Relaxed structures: Ag2GeSTe2

In Ag2GeSTe2, one Ag atom in 12 was replaced by Mg, Zn or Hg. All runs used one cell of 36 atoms, in which the atoms and the lattice relaxed.

Ag2GeSTe2 (Cm), relaxed in r2SCAN:
{"group": "Cm", "cell": {"a": 7.402, "b": 13.213, "c": 6.862, "beta": 90.01}, "sites": [["Ag", "4b", 0.1692, 0.1405, 0.4996], ["Ag", "4b", 0.331, 0.3596, 0], ["Ge", "2a", 0.1443, 0.5, 0.4987], ["Ge", "2a", 0.3555, 0, 0.9986], ["S", "2a", 0.1377, 0.5, 0.8532], ["S", "2a", 0.3621, 0, 0.353], ["Te", "4b", 0.193, 0.1619, 0.8994], ["Te", "4b", 0.307, 0.3381, 0.3996]]}

Ag2GeSTe2 (Cm), relaxed in PBEsol:
{"group": "Cm", "cell": {"a": 7.307, "b": 12.948, "c": 6.849, "beta": 90.03}, "sites": [["Ag", "4b", 0.1769, 0.1423, 0.5008], ["Ag", "4b", 0.3234, 0.3578, 0.0012], ["Ge", "2a", 0.1467, 0.5, 0.5013], ["Ge", "2a", 0.353, 0, 0.0011], ["S", "2a", 0.1404, 0.5, 0.8558], ["S", "2a", 0.3592, 0, 0.3555], ["Te", "4b", 0.1838, 0.1639, 0.8956], ["Te", "4b", 0.3162, 0.3361, 0.3958]]}

Ag2GeSTe2 (Cm), relaxed in HSE06:
{"group": "Cm", "cell": {"a": 7.446, "b": 13.302, "c": 6.829, "beta": 90.04}, "sites": [["Ag", "4b", 0.1682, 0.1417, 0.9981], ["Ag", "4b", 0.3318, 0.3581, 0.4982], ["Ge", "2a", 0.1441, 0.5, 0.9988], ["Ge", "2a", 0.3561, 0, 0.4987], ["S", "2a", 0.1361, 0.5, 0.3523], ["S", "2a", 0.364, 0, 0.8523], ["Te", "4b", 0.1946, 0.1604, 0.4014], ["Te", "4b", 0.3053, 0.3395, 0.9015]]}

Mg substituting for Ag in Ag2GeSTe2 (Cm), 1 in 12, relaxed in r2SCAN:
36
Lattice="-0.002 7.2686 6.8991 -6.5564 -3.7708 7.0456 6.5569 -3.7733 7.0441" pbc="T T T"
Te -2.234 -1.517 4.037
Te 2.198 -1.535 4.024
S -0.01 2.573 4.545
Ag -2.072 -1.382 6.789
Mg 2.041 -1.354 6.802
Ge -0.05 2.484 6.961
S 0.049 -2.568 7.544
Te 2.172 1.346 7.615
Te -2.179 1.267 7.657
Te -4.435 -2.426 7.927
Te 4.43 -2.448 7.919
S 0.007 4.557 7.966
Ag 1.923 1.013 10.343
Ag -1.903 1.045 10.385
Ge -0.045 4.576 10.413
Ge 0.013 -2.901 10.495
Ag -4.545 -2.523 10.708
Ag 4.52 -2.52 10.715
Te -4.433 2.166 11.206
Te 4.429 2.164 11.21
S 0.017 2.457 11.349
Te -2.037 -1.512 11.362
Te 2.037 -1.506 11.398
S -0.021 -4.804 11.905
Ge 0.039 2.576 13.74
Ag -4.717 2.214 13.942
Ag 4.666 2.149 13.959
Ag -1.658 -1.277 14.088
Ge 0.007 -4.993 14.218
Ag 1.751 -1.389 14.154
Te 2.056 1.312 14.726
Te -2.047 1.402 14.703
S -0.03 -2.902 15.219
Ag -1.531 0.966 17.384
Ag 1.566 1.004 17.443
Ge -0.002 -2.866 17.628

Mg substituting for Ag in Ag2GeSTe2 (Cm), 1 in 12, relaxed in PBEsol:
36
Lattice="0.0115 7.1758 6.8419 -6.4517 -3.7232 6.9751 6.4613 -3.7149 6.9879" pbc="T T T"
Te 2.202 -1.508 3.995
Te -2.26 -1.437 4.037
S 0.002 2.509 4.481
Ag -2.003 -1.409 6.738
Mg 2.013 -1.317 6.767
Ge -0.053 2.455 6.894
S 0.037 -2.56 7.546
Te 2.202 1.371 7.548
Te -2.167 1.193 7.608
Te 4.363 -2.459 7.884
Te -4.307 -2.441 7.888
S -0.003 4.55 7.883
Ag 1.926 1.094 10.239
Ge 0.038 -2.828 10.32
Ag -1.907 1.113 10.308
Ge -0.057 4.552 10.317
Ag -4.472 -2.5 10.635
Ag 4.462 -2.431 10.629
Te -4.337 2.215 11.145
Te 4.351 2.191 11.14
Te -2.016 -1.442 11.214
S 0.019 2.41 11.224
Te 2.026 -1.406 11.275
S -0.033 -4.709 11.763
Ge 0.047 2.484 13.619
Ag -4.596 2.144 13.847
Ag 4.573 2.104 13.849
Ag -1.566 -1.326 13.892
Ag 1.752 -1.44 13.998
Ge 0.039 -4.964 14.078
Te 2.06 1.211 14.619
Te -2.024 1.283 14.592
S -0.008 -2.859 15.055
Ag -1.489 0.997 17.246
Ag 1.559 1.066 17.298
Ge 0.022 -2.807 17.463

Mg substituting for Ag in Ag2GeSTe2 (Cm), 1 in 12, relaxed in HSE06:
36
Lattice="-0.0081 7.3169 6.9022 -6.5979 -3.778 7.0358 6.5876 -3.7815 7.0238" pbc="T T T"
Te -2.21 -1.514 3.994
Te 2.177 -1.524 3.992
S -0.017 2.612 4.549
Ag -2.071 -1.374 6.759
Mg 2.029 -1.373 6.762
Ge -0.048 2.506 6.95
S 0.053 -2.593 7.515
Te -2.164 1.278 7.641
Te 2.137 1.323 7.608
Te -4.476 -2.402 7.885
Te 4.453 -2.418 7.864
S 0.012 4.571 7.955
Ag -1.942 1.03 10.384
Ag 1.952 1.011 10.361
Ge -0.048 4.6 10.39
Ge -0.017 -2.866 10.525
Ag -4.576 -2.492 10.663
Ag 4.532 -2.506 10.664
Te -4.481 2.174 11.189
Te 4.465 2.18 11.184
S 0.005 2.492 11.333
Te -2.072 -1.515 11.4
Te 2.039 -1.522 11.396
S -0.016 -4.812 11.868
Ge 0.031 2.608 13.718
Ag -4.72 2.264 13.94
Ag 4.661 2.203 13.953
Ge -0.006 -4.979 14.179
Ag 1.819 -1.357 14.164
Ag -1.791 -1.26 14.153
Te 2.045 1.361 14.705
Te -2.052 1.456 14.695
S -0.032 -2.894 15.189
Ag -1.622 1.018 17.409
Ag 1.62 1.03 17.446
Ge -0.015 -2.851 17.59

Zn substituting for Ag in Ag2GeSTe2 (Cm), 1 in 12, relaxed in r2SCAN:
36
Lattice="-0.1007 7.1189 6.7323 -6.635 -3.8092 7.0848 6.4997 -3.8487 6.9413" pbc="T T T"
Te -2.235 -1.76 3.984
Te 2.27 -1.44 3.98
S -0.069 2.405 4.429
Zn 2.149 -1.416 6.608
Ag -1.967 -1.372 6.708
Ge -0.074 2.321 6.826
S 0.247 -2.459 7.419
Te 2.122 1.124 7.521
Te -2.264 1.245 7.568
Te 4.297 -2.52 7.808
Te -4.503 -2.335 7.838
S 0.045 4.403 7.807
Ag 1.761 0.557 10.187
Ag -1.779 0.872 10.232
Ge -0.031 4.419 10.245
Ge -0.333 -3.075 10.418
Ag 4.383 -2.843 10.604
Ag -4.542 -2.448 10.61
Te -4.548 1.968 11.029
Te 4.258 1.794 11.087
S 0.114 2.315 11.195
Te 1.857 -1.909 11.297
Te -2.129 -1.489 11.538
S -0.438 -5.019 11.798
Ge 0.061 2.516 13.554
Ag -5.041 2.188 13.708
Ag 4.555 1.9 13.834
Ag 1.453 -1.554 13.999
Ge -0.216 -5.101 14.08
Ag -2.053 -1.06 14.339
Te 1.926 1.105 14.633
Te -2.19 1.703 14.557
S -0.335 -3.015 15.066
Ag -2.019 0.385 16.966
Ag 1.058 0.645 17.24
Ge -0.203 -3.131 17.457

Zn substituting for Ag in Ag2GeSTe2 (Cm), 1 in 12, relaxed in PBEsol:
36
Lattice="-0.0369 7.1237 6.8732 -6.4002 -3.6958 7.0512 6.3645 -3.7183 7.0055" pbc="T T T"
Te -2.249 -1.461 4.016
Te 2.2 -1.378 4.106
S -0.051 2.487 4.499
Ag -1.992 -1.399 6.714
Zn 2.022 -1.374 6.711
Ge -0.062 2.382 6.928
S 0.122 -2.468 7.47
Te 2.125 1.135 7.604
Te -2.204 1.171 7.654
Te 4.184 -2.454 7.89
Te -4.288 -2.401 7.941
S 0.027 4.461 7.969
Ge -0.078 -2.942 10.311
Ag 1.881 0.996 10.309
Ag -1.903 1.087 10.34
Ge -0.051 4.521 10.397
Ag 4.332 -2.455 10.637
Ag -4.454 -2.36 10.661
Te -4.314 2.19 11.24
Te 4.244 2.164 11.225
S 0.016 2.382 11.296
Te 1.897 -1.498 11.353
Te -2.003 -1.421 11.358
S -0.063 -4.715 11.91
Ge 0.043 2.499 13.684
Ag 4.537 2.05 13.927
Ag -4.625 2.141 13.928
Ag 1.626 -1.429 14.054
Ag -1.756 -1.301 14.071
Ge -0.063 -4.933 14.194
Te 2.011 1.191 14.737
Te -2.045 1.349 14.722
S -0.1 -2.831 15.169
Ag -1.64 1.014 17.396
Ag 1.373 0.988 17.384
Ge -0.056 -2.816 17.571

Zn substituting for Ag in Ag2GeSTe2 (Cm), 1 in 12, relaxed in HSE06:
36
Lattice="-0.0452 7.2733 6.8947 -6.5773 -3.7587 7.0613 6.5425 -3.7916 7.0144" pbc="T T T"
Te -2.186 -1.544 3.981
Te 2.183 -1.456 4.068
S -0.038 2.581 4.54
Ag -2.041 -1.384 6.745
Zn 2.017 -1.41 6.703
Ge -0.051 2.438 6.945
S 0.129 -2.547 7.498
Te 2.094 1.152 7.595
Te -2.184 1.256 7.647
Te 4.317 -2.42 7.825
Te -4.502 -2.37 7.878
S 0.051 4.503 7.965
Ag 1.93 0.941 10.356
Ag -1.929 1.044 10.383
Ge -0.04 4.562 10.397
Ge -0.07 -2.861 10.54
Ag 4.474 -2.552 10.627
Ag -4.57 -2.43 10.642
Te 4.405 2.131 11.206
Te -4.484 2.171 11.181
S 0.027 2.463 11.343
Te 2.005 -1.571 11.426
Te -2.09 -1.477 11.437
S -0.092 -4.805 11.883
Ge 0.039 2.598 13.724
Ag -4.743 2.259 13.924
Ag 4.639 2.137 13.975
Ge -0.098 -4.972 14.188
Ag 1.744 -1.39 14.183
Ag -1.925 -1.257 14.211
Te 2.015 1.317 14.733
Te -2.074 1.487 14.699
S -0.113 -2.894 15.206
Ag -1.76 0.985 17.424
Ag 1.485 1.004 17.451
Ge -0.064 -2.871 17.603

Hg substituting for Ag in Ag2GeSTe2 (Cm), 1 in 12, relaxed in r2SCAN:
36
Lattice="-0.0048 7.2804 6.9112 -6.5579 -3.7652 7.0473 6.5685 -3.7772 7.0511" pbc="T T T"
Te 2.196 -1.504 3.956
Te -2.239 -1.507 4.072
S -0.026 2.576 4.55
Ag -2.027 -1.387 6.82
Hg 2.168 -1.294 6.752
Ge -0.058 2.488 6.971
S 0.037 -2.588 7.635
Te -2.183 1.269 7.672
Te 2.186 1.403 7.652
Te -4.425 -2.432 7.902
Te 4.473 -2.503 7.954
S -0.007 4.564 7.975
Ag 1.894 1.05 10.368
Ag -1.894 1.077 10.407
Ge -0.062 4.598 10.426
Ge 0.002 -2.879 10.487
Ag -4.57 -2.472 10.676
Ag 4.5 -2.516 10.75
Te -4.443 2.178 11.219
Te 4.429 2.161 11.216
Te -2.053 -1.497 11.354
Te 2.02 -1.481 11.394
S 0.014 2.496 11.392
S -0.031 -4.79 11.898
Ge 0.03 2.587 13.797
Ag 4.655 2.124 13.961
Ag -4.706 2.205 13.961
Ag -1.587 -1.297 14.064
Ge 0.022 -5.01 14.215
Ag 1.752 -1.393 14.151
Te -2.048 1.365 14.715
Te 2.052 1.305 14.754
S -0.013 -2.924 15.229
Ag -1.522 0.97 17.403
Ag 1.574 1.024 17.478
Ge 0.001 -2.864 17.64

Hg substituting for Ag in Ag2GeSTe2 (Cm), 1 in 12, relaxed in PBEsol:
36
Lattice="0.0004 7.3112 6.953 -6.4463 -3.6401 6.9365 6.4589 -3.6471 6.9448" pbc="T T T"
Te 2.159 -1.345 4.038
Te -2.208 -1.329 4.23
S -0.027 2.598 4.412
Hg 2.112 -1.172 6.807
Ag -1.856 -1.339 6.922
Ge -0.066 2.588 6.877
Te -4.322 -2.369 7.706
Te -2.125 1.283 7.701
Te 2.133 1.462 7.715
Te 4.439 -2.464 7.764
S 0.063 -2.589 7.854
S -0.011 4.631 7.982
Ge 0.006 -2.541 10.382
Ag -4.564 -2.302 10.419
Ag 1.839 1.34 10.418
Ag -1.844 1.36 10.405
Ge -0.08 4.763 10.422
Ag 4.491 -2.334 10.487
Te -2.098 -1.266 11.157
Te 2.073 -1.254 11.217
Te -4.353 2.336 11.163
Te 4.345 2.331 11.151
S 0 2.668 11.434
S -0.005 -4.598 11.473
Ge 0.027 2.618 13.849
Ge 0.045 -4.728 13.901
Ag 1.846 -1.329 13.93
Ag -1.752 -1.225 13.853
Ag 4.593 2.232 13.851
Ag -4.662 2.336 13.863
Te -2.1 1.398 14.618
Te 2.092 1.315 14.654
S -0.018 -2.64 14.931
Ge 0.006 -2.578 17.344
Ag -1.669 1.28 17.302
Ag 1.736 1.309 17.355

Hg substituting for Ag in Ag2GeSTe2 (Cm), 1 in 12, relaxed in HSE06:
36
Lattice="-0.0101 7.31 6.8943 -6.6037 -3.7828 7.0375 6.6007 -3.7931 7.0295" pbc="T T T"
Te 2.18 -1.5 3.917
Te -2.218 -1.512 4.008
S -0.029 2.6 4.543
Hg 2.139 -1.332 6.704
Ag -2.052 -1.394 6.768
Ge -0.054 2.495 6.946
S 0.039 -2.6 7.58
Te -2.167 1.269 7.64
Te 2.15 1.357 7.635
Te 4.489 -2.47 7.891
Te -4.473 -2.413 7.864
S -0.002 4.562 7.949
Ag -1.93 1.029 10.384
Ag 1.923 1.007 10.375
Ge -0.06 4.599 10.387
Ge -0.023 -2.887 10.501
Ag -4.586 -2.452 10.637
Ag 4.513 -2.512 10.693
Te -4.49 2.151 11.188
Te 4.463 2.152 11.177
Te -2.07 -1.526 11.386
Te 2.018 -1.532 11.393
S 0.003 2.504 11.36
S -0.017 -4.832 11.868
Ge 0.024 2.606 13.748
Ag -4.721 2.234 13.944
Ag 4.656 2.156 13.94
Ag -1.747 -1.286 14.13
Ge 0.004 -5.009 14.178
Ag 1.821 -1.379 14.163
Te 2.04 1.342 14.713
Te -2.054 1.423 14.7
S -0.024 -2.926 15.197
Ag -1.607 0.977 17.408
Ag 1.632 0.999 17.457
Ge -0.016 -2.877 17.593
